Relaxed structures: Cu2PbO2

In Cu2PbO2, every Pb atom was replaced by Ge or Sn. Each began in the structure of Cu2PbO2, and the atoms and the lattice relaxed within its symmetry.

Cu2PbO2 (C2/c), relaxed in r2SCAN (our DFT code):
{"group": "C2/c", "cell": {"a": 8.123, "b": 8.35, "c": 6.01, "beta": 132.48}, "sites": [["Cu", "4a", 0, 0, 0], ["Cu", "4d", 0.25, 0.25, 0.5], ["O", "8f", 0.2135, 0.4303, 0.2926], ["Pb", "4e", 0, 0.3732, 0.75]]}

Cu2PbO2 (C2/c), relaxed in PBEsol (our DFT code):
{"group": "C2/c", "cell": {"a": 8.06, "b": 8.189, "c": 5.921, "beta": 131.73}, "sites": [["Cu", "4a", 0, 0, 0], ["Cu", "4d", 0.25, 0.25, 0.5], ["O", "8f", 0.2136, 0.4313, 0.2886], ["Pb", "4e", 0, 0.3663, 0.75]]}

Cu2PbO2 (C2/c), relaxed in SG4 (VASP):
{"group": "C2/c", "cell": {"a": 8.066, "b": 8.137, "c": 5.896, "beta": 131.46}, "sites": [["Cu", "4a", 0, 0, 0], ["Cu", "4d", 0.25, 0.25, 0.5], ["O", "8f", 0.2119, 0.4332, 0.2853], ["Pb", "4e", 0, 0.3634, 0.75]]}

Cu2PbO2 (C2/c), relaxed in r2SCAN+rVV10 (our DFT code):
{"group": "C2/c", "cell": {"a": 8.065, "b": 8.229, "c": 5.927, "beta": 131.94}, "sites": [["Cu", "4a", 0, 0, 0], ["Cu", "4d", 0.25, 0.25, 0.5], ["O", "8f", 0.2122, 0.4323, 0.2893], ["Pb", "4e", 0, 0.368, 0.75]]}

Cu2PbO2 (C2/c), relaxed in HISS (our DFT code):
{"group": "C2/c", "cell": {"a": 8.251, "b": 8.458, "c": 5.947, "beta": 132.29}, "sites": [["Cu", "4a", 0, 0, 0], ["Cu", "4d", 0.25, 0.25, 0.5], ["O", "8f", 0.165, 0.181, 0.7022], ["Pb", "4e", 0, 0.3669, 0.75]]}

Cu2GeO2 (C2/c), relaxed in r2SCAN (our DFT code):
{"group": "C2/c", "cell": {"a": 7.616, "b": 7.987, "c": 5.467, "beta": 129.96}, "sites": [["Cu", "4a", 0, 0, 0], ["Cu", "4d", 0.25, 0.25, 0.5], ["Ge", "4e", 0, 0.3898, 0.75], ["O", "8f", 0.1911, 0.4459, 0.2695]]}

Cu2GeO2 (C2/c), relaxed in HISS (our DFT code):
{"group": "C2/c", "cell": {"a": 7.722, "b": 8.147, "c": 5.592, "beta": 131.32}, "sites": [["Cu", "4a", 0, 0, 0], ["Cu", "4d", 0.25, 0.25, 0.5], ["Ge", "4e", 0, 0.3988, 0.75], ["O", "8f", 0.1923, 0.4457, 0.2813]]}

Cu2SnO2 (C2/c), relaxed in PBEsol (our DFT code):
{"group": "C2/c", "cell": {"a": 7.961, "b": 7.988, "c": 5.678, "beta": 131.87}, "sites": [["Cu", "4a", 0, 0, 0], ["Cu", "4d", 0.25, 0.25, 0.5], ["O", "8f", 0.2005, 0.4417, 0.2762], ["Sn", "4e", 0, 0.3663, 0.75]]}

Cu2SnO2 (C2/c), relaxed in SG4 (VASP):
{"group": "C2/c", "cell": {"a": 7.978, "b": 7.908, "c": 5.641, "beta": 131.57}, "sites": [["Cu", "4b", 0, 0.5, 0], ["Cu", "4d", 0.25, 0.25, 0.5], ["O", "8f", 0.1987, 0.0559, 0.272], ["Sn", "4e", 0, 0.1373, 0.75]]}

Cu2SnO2 (C2/c), relaxed in r2SCAN+rVV10 (our DFT code):
{"group": "C2/c", "cell": {"a": 7.974, "b": 8.038, "c": 5.667, "beta": 132.0}, "sites": [["Cu", "4a", 0, 0, 0], ["Cu", "4d", 0.25, 0.25, 0.5], ["O", "8f", 0.1992, 0.4428, 0.2768], ["Sn", "4e", 0, 0.3694, 0.75]]}

Cu2SnO2 (C2/c), relaxed in HISS (our DFT code):
{"group": "C2/c", "cell": {"a": 8.11, "b": 8.272, "c": 5.813, "beta": 133.5}, "sites": [["Cu", "4a", 0, 0, 0], ["Cu", "4d", 0.25, 0.25, 0.5], ["O", "8f", 0.2008, 0.4411, 0.2866], ["Sn", "4e", 0, 0.3823, 0.75]]}

Cu2SnO2 (C2/c), held on the lattice of Cu2PbO2, relaxed in r2SCAN (our DFT code):
{"group": "C2/c", "cell": {"a": 8.122, "b": 8.35, "c": 6.01, "beta": 132.48}, "sites": [["Cu", "4a", 0, 0, 0], ["Cu", "4d", 0.25, 0.25, 0.5], ["O", "8f", 0.2044, 0.4362, 0.2874], ["Sn", "4e", 0, 0.3848, 0.75]]}

Cu2SnO2 (C2/c), held on the lattice of Cu2PbO2, relaxed in PBEsol (our DFT code):
{"group": "C2/c", "cell": {"a": 8.06, "b": 8.189, "c": 5.921, "beta": 131.73}, "sites": [["Cu", "4a", 0, 0, 0], ["Cu", "4d", 0.25, 0.25, 0.5], ["O", "8f", 0.2049, 0.4366, 0.2832], ["Sn", "4e", 0, 0.378, 0.75]]}

Cu2SnO2 (C2/c), held on the lattice of Cu2PbO2, relaxed in HISS (our DFT code):
{"group": "C2/c", "cell": {"a": 8.247, "b": 8.46, "c": 5.946, "beta": 132.29}, "sites": [["Cu", "4a", 0, 0, 0], ["Cu", "4d", 0.25, 0.25, 0.5], ["O", "8f", 0.1597, 0.1869, 0.7052], ["Sn", "4e", 0, 0.3572, 0.75]]}
